Relaxed structures: AgAl6

One point defect at a time was put into AgAl6: Ag-on-Al antisite (next to 3 Ag and 9 Al); Ag-on-Al antisite (next to 2 Ag and 10 Al); Ag vacancy. The perfect cell has 28 atoms. Its lattice was held, and the atoms relaxed.

A neutral Ag-on-Al antisite (next to 3 Ag and 9 Al) in AgAl6 (C2/m), 28-atom cell, relaxed in PBEsol (VASP):
28
Lattice="0.8672 4.0526 -6.4428 0.8672 -4.0526 -6.4428 -8.7641 0 -0.0252" pbc="T T T"
Al 0.403 0 -12.437
Al -2.242 0 -11.52
Al -4.861 0 -10.621
Ag -7.428 0 -9.746
Al -5.687 -2.018 -8.758
Al -5.687 2.018 -8.758
Ag -1.283 0 -8.674
Al 0.457 -2.003 -7.802
Al -3.911 0 -7.83
Al 0.457 2.003 -7.802
Al -2.188 -2.035 -6.923
Al -6.543 0 -6.944
Al -2.188 2.035 -6.923
Al -4.84 -2.02 -5.983
Al -4.84 2.02 -5.983
Al -0.465 0 -5.95
Al -7.481 -2.027 -5.125
Al -3.096 0 -5.079
Al -7.481 2.027 -5.125
Al -5.744 0 -4.178
Al -1.358 -2.053 -4.143
Al -1.358 2.053 -4.143
Ag -3.976 -2.014 -3.236
Ag 0.429 0 -3.23
Ag -3.976 2.014 -3.236
Al -2.167 0 -2.293
Al -4.805 0 -1.366
Al -7.422 0 -0.502

A neutral Ag-on-Al antisite (next to 2 Ag and 10 Al) in AgAl6 (C2/m), 28-atom cell, relaxed in PBEsol (VASP):
28
Lattice="0.8672 4.0526 -6.4428 0.8672 -4.0526 -6.4428 -8.7641 0 -0.0252" pbc="T T T"
Al 0.404 0 -12.432
Ag -2.22 0 -11.573
Al -4.823 0 -10.595
Ag -7.426 0 -9.686
Al -1.304 0 -8.767
Al -5.684 -2.026 -8.741
Al -5.684 2.026 -8.741
Al 0.446 -2.021 -7.805
Al -3.936 0 -7.789
Al 0.446 2.021 -7.805
Al -2.182 -2.021 -6.938
Al -6.569 0 -6.935
Al -2.182 2.021 -6.938
Al -4.851 -2.027 -5.97
Al -0.466 0 -5.969
Al -4.851 2.027 -5.97
Al -7.48 -2.051 -5.113
Al -3.099 0 -5.102
Al -7.48 2.051 -5.113
Al -1.351 -2.037 -4.16
Al -5.742 0 -4.175
Al -1.351 2.037 -4.16
Ag -3.957 -2.003 -3.203
Ag 0.434 0 -3.24
Ag -3.957 2.003 -3.203
Al -2.16 0 -2.317
Al -4.815 0 -1.366
Al -7.446 0 -0.504

A neutral Ag vacancy in AgAl6 (C2/m), 28-atom cell, relaxed in PBEsol (VASP):
{"group": "C2/m", "cell": {"a": 13.002, "b": 8.105, "c": 8.764, "beta": 97.5}, "sites": [["Ag", "2a", 0, 0, 0], ["Ag", "4h", 0, 0.2447, 0.5], ["Al", "4i", 0.0697, 0.5, 0.7252], ["Al", "4i", 0.0756, 0, 0.7183], ["Al", "4i", 0.1422, 0, 0.4259], ["Al", "4i", 0.144, 0.5, 0.4348], ["Al", "4i", 0.2094, 0.5, 0.1434], ["Al", "4i", 0.2145, 0, 0.145], ["Al", "8j", 0.0686, 0.2555, 0.2132], ["Al", "8j", 0.1436, 0.2546, 0.9328], ["Al", "8j", 0.214, 0.2489, 0.644]]}
